Relaxed structures: PtAu2Zn

In PtAu2Zn, one Pt atom in 8 was replaced by Mn, Co or Ag. All runs used one cell of 32 atoms, in which the atoms and the lattice relaxed.

PtAu2Zn (I-4m2), relaxed in PBEsol:
{"group": "I-4m2", "cell": {"a": 3.995, "c": 7.838}, "sites": [["Au", "2b", 0, 0, 0.5], ["Au", "2d", 0, 0.5, 0.75], ["Pt", "2a", 0, 0, 0], ["Zn", "2c", 0, 0.5, 0.25]]}

Mn substituting for Pt in PtAu2Zn (I-4m2), 1 in 8, spin-polarized, relaxed in PBEsol:
{"group": "I-4m2", "cell": {"a": 7.943, "c": 15.852}, "sites": [["Au", "2c", 0, 0.5, 0.25], ["Au", "2d", 0, 0.5, 0.75], ["Au", "4e", 0, 0, 0.2548], ["Au", "8g", 0.2451, 0.2451, 0], ["Au", "8i", 0, 0.2353, 0.8748], ["Au", "8i", 0, 0.2505, 0.3774], ["Mn", "2a", 0, 0, 0], ["Pt", "2b", 0, 0, 0.5], ["Pt", "4f", 0, 0.5, 0.5054], ["Pt", "8h", 0.2486, 0.2514, 0.75], ["Zn", "8i", 0, 0.2524, 0.6244], ["Zn", "8i", 0, 0.2597, 0.1294]]}

Mn substituting for Pt in PtAu2Zn (I-4m2), 1 in 8, spin-polarized, relaxed in r2SCAN:
{"group": "I-4m2", "cell": {"a": 7.991, "c": 16.03}, "sites": [["Au", "2c", 0, 0.5, 0.25], ["Au", "2d", 0, 0.5, 0.75], ["Au", "4e", 0, 0, 0.2553], ["Au", "8g", 0.245, 0.245, 0], ["Au", "8i", 0, 0.234, 0.8747], ["Au", "8i", 0, 0.2507, 0.3776], ["Mn", "2a", 0, 0, 0], ["Pt", "2b", 0, 0, 0.5], ["Pt", "4f", 0, 0.5, 0.5063], ["Pt", "8h", 0.248, 0.252, 0.75], ["Zn", "8i", 0, 0.2526, 0.6243], ["Zn", "8i", 0, 0.2617, 0.1312]]}

Co substituting for Pt in PtAu2Zn (I-4m2), 1 in 8, spin-polarized, relaxed in PBEsol:
{"group": "I-4m2", "cell": {"a": 7.96, "c": 15.676}, "sites": [["Au", "2c", 0, 0.5, 0.25], ["Au", "2d", 0, 0.5, 0.75], ["Au", "4e", 0, 0, 0.2552], ["Au", "8g", 0.2445, 0.2445, 0], ["Au", "8i", 0, 0.2347, 0.8756], ["Au", "8i", 0, 0.2526, 0.3776], ["Co", "2a", 0, 0, 0], ["Pt", "2b", 0, 0, 0.5], ["Pt", "4f", 0, 0.5, 0.5058], ["Pt", "8h", 0.2492, 0.2508, 0.75], ["Zn", "8i", 0, 0.2529, 0.6246], ["Zn", "8i", 0, 0.2536, 0.1266]]}

Co substituting for Pt in PtAu2Zn (I-4m2), 1 in 8, spin-polarized, relaxed in r2SCAN (doubtful):
{"group": "I-4m2", "cell": {"a": 7.996, "c": 15.919}, "sites": [["Au", "2c", 0, 0.5, 0.25], ["Au", "2d", 0, 0.5, 0.75], ["Au", "4e", 0, 0, 0.2549], ["Au", "8g", 0.2444, 0.2444, 0], ["Au", "8i", 0, 0.2337, 0.8754], ["Au", "8i", 0, 0.2514, 0.3775], ["Co", "2a", 0, 0, 0], ["Pt", "2b", 0, 0, 0.5], ["Pt", "4f", 0, 0.5, 0.5062], ["Pt", "8h", 0.2484, 0.2516, 0.75], ["Zn", "8i", 0, 0.253, 0.6244], ["Zn", "8i", 0, 0.2583, 0.1287]]}

Ag substituting for Pt in PtAu2Zn (I-4m2), 1 in 8, relaxed in PBEsol:
{"group": "I-4m2", "cell": {"a": 7.966, "c": 15.832}, "sites": [["Ag", "2a", 0, 0, 0], ["Au", "2c", 0, 0.5, 0.25], ["Au", "2d", 0, 0.5, 0.75], ["Au", "4e", 0, 0, 0.249], ["Au", "8g", 0.2495, 0.2495, 0], ["Au", "8i", 0, 0.247, 0.375], ["Au", "8i", 0, 0.2487, 0.875], ["Pt", "2b", 0, 0, 0.5], ["Pt", "4f", 0, 0.5, 0.0002], ["Pt", "8h", 0.249, 0.251, 0.75], ["Zn", "8i", 0, 0.2507, 0.6247], ["Zn", "8i", 0, 0.2582, 0.1284]]}

Ag substituting for Pt in PtAu2Zn (I-4m2), 1 in 8, relaxed in r2SCAN:
{"group": "I-4m2", "cell": {"a": 8.019, "c": 15.971}, "sites": [["Ag", "2a", 0, 0, 0], ["Au", "2c", 0, 0.5, 0.25], ["Au", "2d", 0, 0.5, 0.75], ["Au", "4e", 0, 0, 0.248], ["Au", "8g", 0.2494, 0.2494, 0], ["Au", "8i", 0, 0.2457, 0.3748], ["Au", "8i", 0, 0.2494, 0.8754], ["Pt", "2b", 0, 0, 0.5], ["Pt", "4f", 0, 0.5, 0.0009], ["Pt", "8h", 0.2487, 0.2513, 0.75], ["Zn", "8i", 0, 0.2506, 0.6246], ["Zn", "8i", 0, 0.2602, 0.1293]]}
